Relaxed structures: InSe

A uniaxial stress strained InSe along [010]. Positive strain is tensile. The atoms and the rest of the lattice relaxed, so that the only stress is the imposed one.

InSe (C2/m), relaxed in PBE+D3 (SIESTA):
{"group": "C2/m", "cell": {"a": 11.922, "b": 4.18, "c": 4.649, "beta": 110.5}, "sites": [["In", "4i", 0.1137, 0, 0.9704], ["Se", "4i", 0.1547, 0.5, 0.6395]]}

InSe (C2/m), +0.75% uniaxial strain along [010], relaxed in PBE+D3(BJ) (VASP):
{"group": "C2/m", "cell": {"a": 11.884, "b": 4.171, "c": 4.475, "beta": 110.65}, "sites": [["In", "4i", 0.1153, 0, 0.9805], ["Se", "4i", 0.1529, 0.5, 0.6335]]}

InSe (C2/m), +0.75% uniaxial strain along [010], relaxed in PBE+D3 (SIESTA):
{"group": "C2/m", "cell": {"a": 11.923, "b": 4.212, "c": 4.609, "beta": 110.37}, "sites": [["In", "4i", 0.1141, 0, 0.9722], ["Se", "4i", 0.1543, 0.5, 0.6391]]}

InSe (C2/m), +1.5% uniaxial strain along [010], relaxed in PBE+D3(BJ) (VASP):
{"group": "C2/m", "cell": {"a": 11.877, "b": 4.202, "c": 4.446, "beta": 110.51}, "sites": [["In", "4i", 0.1156, 0, 0.9816], ["Se", "4i", 0.1526, 0.5, 0.6334]]}

InSe (C2/m), +1.5% uniaxial strain along [010], relaxed in PBE+D3 (SIESTA):
{"group": "C2/m", "cell": {"a": 11.921, "b": 4.244, "c": 4.574, "beta": 110.24}, "sites": [["In", "4i", 0.1145, 0, 0.9738], ["Se", "4i", 0.1539, 0.5, 0.6387]]}

InSe (C2/m), +2.25% uniaxial strain along [010], relaxed in PBE+D3(BJ) (VASP):
{"group": "C2/m", "cell": {"a": 11.87, "b": 4.233, "c": 4.416, "beta": 110.37}, "sites": [["In", "4i", 0.1159, 0, 0.9828], ["Se", "4i", 0.1523, 0.5, 0.6333]]}

InSe (C2/m), +2.25% uniaxial strain along [010], relaxed in PBE+D3 (SIESTA):
{"group": "C2/m", "cell": {"a": 11.916, "b": 4.275, "c": 4.542, "beta": 110.1}, "sites": [["In", "4i", 0.1148, 0, 0.975], ["Se", "4i", 0.1536, 0.5, 0.6385]]}

InSe (C2/m), +2.25% uniaxial strain along [010], other dimensions held, relaxed in PBE+D3(BJ) (VASP):
{"group": "C2/m", "cell": {"a": 11.891, "b": 4.233, "c": 4.502, "beta": 110.79}, "sites": [["In", "4i", 0.1152, 0, 0.9768], ["Se", "4i", 0.153, 0.5, 0.6369]]}

InSe (C2/m), +2.25% uniaxial strain along [010], other dimensions held, relaxed in PBE+D3 (SIESTA):
{"group": "C2/m", "cell": {"a": 11.922, "b": 4.275, "c": 4.647, "beta": 110.5}, "sites": [["In", "4i", 0.1139, 0, 0.9681], ["Se", "4i", 0.1546, 0.5, 0.6428]]}
